Relaxed structures: Ga2PAs

In Ga2PAs, a fraction x of the Ga atoms was replaced by Al. Every composition used one cell of 12 atoms with 6 of these sites, and the atoms and the lattice relaxed.

AlGaPAs (Cm), relaxed in PBE:
{"group": "Cm", "cell": {"a": 6.866, "b": 11.888, "c": 6.526, "beta": 90.0}, "sites": [["Al", "2a", 0.1668, 0.5, 0.4915], ["Al", "4b", 0.3331, 0.3337, 0.0076], ["As", "2a", 0.1672, 0.5, 0.8719], ["As", "4b", 0.1662, 0.1671, 0.8743], ["Ga", "2a", 0.3334, 0, 0.0075], ["Ga", "4b", 0.1668, 0.1665, 0.493], ["P", "2a", 0.334, 0, 0.375], ["P", "4b", 0.3332, 0.3335, 0.3741]]}
